Relaxed structures: MgRh5Zn4

In MgRh5Zn4, one Zn atom in 16 (site 2 of 2) was replaced by Al or Ga. All runs used one cell of 40 atoms, in which the atoms and the lattice relaxed.

MgRh5Zn4 (P4/mmm), relaxed in PBEsol:
{"group": "P4/mmm", "cell": {"a": 2.994, "c": 14.982}, "sites": [["Mg", "1a", 0, 0, 0], ["Rh", "1d", 0.5, 0.5, 0.5], ["Rh", "2h", 0.5, 0.5, 0.1081], ["Rh", "2h", 0.5, 0.5, 0.3033], ["Zn", "2g", 0, 0, 0.2049], ["Zn", "2g", 0, 0, 0.4016]]}

Al substituting for Zn (site 2 of 2) in MgRh5Zn4 (P4/mmm), 1 in 16, relaxed in r2SCAN:
{"group": "I4mm", "cell": {"a": 6.011, "c": 30.054}, "sites": [["Al", "2a", 0, 0, 0.2007], ["Mg", "2a", 0, 0, 0], ["Mg", "2a", 0, 0, 0.4999], ["Mg", "4b", 0, 0.5, 0.5], ["Rh", "8c", 0.2482, 0.2482, 0.2497], ["Rh", "8c", 0.2482, 0.2482, 0.1518], ["Rh", "8c", 0.2497, 0.2497, 0.5538], ["Rh", "8c", 0.2498, 0.2498, 0.8485], ["Rh", "8c", 0.25, 0.25, 0.4463], ["Zn", "2a", 0, 0, 0.1017], ["Zn", "2a", 0, 0, 0.2998], ["Zn", "2a", 0, 0, 0.3977], ["Zn", "2a", 0, 0, 0.6023], ["Zn", "2a", 0, 0, 0.7007], ["Zn", "2a", 0, 0, 0.7992], ["Zn", "2a", 0, 0, 0.8979], ["Zn", "4b", 0, 0.5, 0.1022], ["Zn", "4b", 0, 0.5, 0.2007], ["Zn", "4b", 0, 0.5, 0.2993], ["Zn", "4b", 0, 0.5, 0.3978]]}

Al substituting for Zn (site 2 of 2) in MgRh5Zn4 (P4/mmm), 1 in 16, relaxed in PBEsol:
{"group": "I4mm", "cell": {"a": 5.987, "c": 29.973}, "sites": [["Al", "2a", 0, 0, 0.2008], ["Mg", "2a", 0, 0, 0], ["Mg", "2a", 0, 0, 0.4999], ["Mg", "4b", 0, 0.5, 0.5], ["Rh", "8c", 0.2484, 0.2484, 0.2497], ["Rh", "8c", 0.2484, 0.2484, 0.1519], ["Rh", "8c", 0.2497, 0.2497, 0.5541], ["Rh", "8c", 0.2498, 0.2498, 0.8483], ["Rh", "8c", 0.25, 0.25, 0.4459], ["Zn", "2a", 0, 0, 0.1019], ["Zn", "2a", 0, 0, 0.2997], ["Zn", "2a", 0, 0, 0.3975], ["Zn", "2a", 0, 0, 0.6025], ["Zn", "2a", 0, 0, 0.7008], ["Zn", "2a", 0, 0, 0.7992], ["Zn", "2a", 0, 0, 0.8977], ["Zn", "4b", 0, 0.5, 0.1024], ["Zn", "4b", 0, 0.5, 0.2008], ["Zn", "4b", 0, 0.5, 0.2992], ["Zn", "4b", 0, 0.5, 0.3976]]}

Ga substituting for Zn (site 2 of 2) in MgRh5Zn4 (P4/mmm), 1 in 16, relaxed in r2SCAN:
{"group": "I4mm", "cell": {"a": 6.013, "c": 30.058}, "sites": [["Ga", "2a", 0, 0, 0.2007], ["Mg", "2a", 0, 0, 0.0001], ["Mg", "2a", 0, 0, 0.4998], ["Mg", "4b", 0, 0.5, 0.5], ["Rh", "8c", 0.2481, 0.2481, 0.2498], ["Rh", "8c", 0.2482, 0.2482, 0.1517], ["Rh", "8c", 0.2492, 0.2492, 0.5537], ["Rh", "8c", 0.2493, 0.2493, 0.8486], ["Rh", "8c", 0.25, 0.25, 0.4463], ["Zn", "2a", 0, 0, 0.1011], ["Zn", "2a", 0, 0, 0.3003], ["Zn", "2a", 0, 0, 0.3977], ["Zn", "2a", 0, 0, 0.6025], ["Zn", "2a", 0, 0, 0.7007], ["Zn", "2a", 0, 0, 0.7991], ["Zn", "2a", 0, 0, 0.898], ["Zn", "4b", 0, 0.5, 0.1022], ["Zn", "4b", 0, 0.5, 0.2007], ["Zn", "4b", 0, 0.5, 0.2993], ["Zn", "4b", 0, 0.5, 0.3978]]}

Ga substituting for Zn (site 2 of 2) in MgRh5Zn4 (P4/mmm), 1 in 16, relaxed in PBEsol:
{"group": "I4mm", "cell": {"a": 5.989, "c": 29.974}, "sites": [["Ga", "2a", 0, 0, 0.2008], ["Mg", "2a", 0, 0, 0.0001], ["Mg", "2a", 0, 0, 0.4998], ["Mg", "4b", 0, 0.5, 0.5], ["Rh", "8c", 0.2483, 0.2483, 0.2498], ["Rh", "8c", 0.2483, 0.2483, 0.1518], ["Rh", "8c", 0.2492, 0.2492, 0.554], ["Rh", "8c", 0.2493, 0.2493, 0.8484], ["Rh", "8c", 0.2499, 0.2499, 0.446], ["Zn", "2a", 0, 0, 0.1014], ["Zn", "2a", 0, 0, 0.3002], ["Zn", "2a", 0, 0, 0.3975], ["Zn", "2a", 0, 0, 0.6027], ["Zn", "2a", 0, 0, 0.7008], ["Zn", "2a", 0, 0, 0.799], ["Zn", "2a", 0, 0, 0.8978], ["Zn", "4b", 0, 0.5, 0.1023], ["Zn", "4b", 0, 0.5, 0.2008], ["Zn", "4b", 0, 0.5, 0.2993], ["Zn", "4b", 0, 0.5, 0.3976]]}
